Relaxed structures: InGa2P2As

In InGa2P2As, every P atom was replaced by N or Sb. Each began in the structure of InGa2P2As, and the atoms and the lattice relaxed within its symmetry.

InGa2N2As (P3m1), relaxed in PBEsol (VASP):
{"group": "P3m1", "cell": {"a": 3.555, "c": 8.867}, "sites": [["As", "1a", 0, 0, 0.2572], ["Ga", "1b", "1/3", "2/3", 0.6633], ["Ga", "1c", "2/3", "1/3", 0.3844], ["In", "1a", 0, 0, 0.9613], ["N", "1b", "1/3", "2/3", 0.8811], ["N", "1c", "2/3", "1/3", 0.6027]]}
